Relaxed structures: MgMn2P2O8F2

One point defect at a time was put into MgMn2P2O8F2: F vacancy (next to 2 Mn); P vacancy (site 2 of 2); Mn vacancy (site 2 of 2). The perfect cell has 30 atoms. Its lattice was held, and the atoms relaxed.

MgMn2P2O8F2 (P1), spin-polarized, relaxed in HSE06:
30
Lattice="-4.3891 -5.342 -0.0043 2.8355 -2.5822 6.5577 -3.012 2.7531 6.5743" pbc="T T T"
Mg -4.383 -5.332 -0.001
O -3.915 -3.764 1.527
O 0.685 -0.791 1.865
P -3.707 -4.779 2.651
F -2.047 -1.723 2.697
O -2.39 -4.548 3.384
O -4.84 -4.783 3.664
Mn -1.95 -0.349 4.289
O -2.642 -6.661 5.138
O -3.371 -1.323 5.148
O -0.837 -1.538 5.386
F -1.265 -4.238 6.103
P -4.597 -1.283 6.096
P 0.522 -1.28 6.09
F -1.994 1.1 6.114
Mg -2.276 -2.576 6.567
O -3.912 -5.261 6.771
O -4.641 0.078 6.781
O -4.294 -2.466 7.013
O 0.824 -2.463 7.007
Mn -5.305 -4.428 7.715
Mn -0.187 -4.424 7.709
O -1.809 -1.007 8.095
O -1.598 -3.376 8.429
P -1.601 -2.023 9.219
F -4.329 -4.308 9.261
O -0.284 -1.791 9.952
O -2.734 -2.026 10.232
Mn -4.233 -2.935 10.852
O -3.12 -4.123 11.95

MgMn2P2O8F2 (P1), spin-polarized, relaxed in PBEsol:
30
Lattice="-4.3402 -5.2654 0.0086 2.8427 -2.5929 6.5213 -3.0485 2.7558 6.5471" pbc="T T T"
O -3.883 -3.707 1.517
O 0.667 -0.827 1.863
P -3.653 -4.723 2.652
F -2.037 -1.668 2.702
O -2.311 -4.472 3.365
O -4.767 -4.706 3.706
Mn -1.951 -0.325 4.28
O -2.607 -6.604 5.097
O -3.382 -1.297 5.106
O -0.863 -1.538 5.364
F -1.245 -4.225 6.055
P 0.51 -1.264 6.059
P -4.605 -1.222 6.076
F -2.02 1.082 6.064
Mg -2.297 -2.585 6.531
O -3.856 -5.144 6.734
O -4.632 0.163 6.743
O -4.303 -2.403 7.016
O 0.813 -2.445 6.999
Mn -5.282 -4.352 7.687
Mn -0.166 -4.394 7.67
O -1.816 -0.993 8.047
O -1.606 -3.379 8.402
F -4.31 -4.219 9.24
P -1.586 -2.009 9.182
O -0.244 -1.758 9.895
O -2.7 -1.992 10.236
Mn -4.224 -2.876 10.818
O -3.136 -4.089 11.903
Mg -0.229 0.129 13.061

MgMn2P2O8F2 (P1), spin-polarized, relaxed in r2SCAN:
30
Lattice="-4.3483 -5.2522 0.0177 2.843 -2.5935 6.5122 -3.0502 2.7342 6.5297" pbc="T T T"
O -3.894 -3.699 1.519
O 0.67 -0.817 1.866
P -3.666 -4.702 2.656
F -2.023 -1.674 2.703
O -2.332 -4.455 3.365
O -4.777 -4.681 3.701
Mn -1.955 -0.327 4.274
O -2.622 -6.608 5.1
O -3.394 -1.318 5.1
O -0.856 -1.548 5.361
F -1.254 -4.224 6.044
P 0.511 -1.283 6.047
F -2.027 1.065 6.044
P -4.609 -1.245 6.065
Mg -2.304 -2.592 6.518
O -3.862 -5.157 6.728
O -4.634 0.133 6.727
O 0.811 -2.453 6.989
O -4.309 -2.416 7.007
Mn -5.285 -4.352 7.681
Mn -0.164 -4.39 7.663
O -1.823 -1.003 8.031
O -1.608 -3.372 8.396
F -4.3 -4.23 9.233
P -1.596 -2.005 9.168
O -0.262 -1.758 9.877
O -2.706 -1.984 10.213
Mn -4.232 -2.882 10.804
O -3.134 -4.104 11.891
Mg -0.233 0.104 13.03
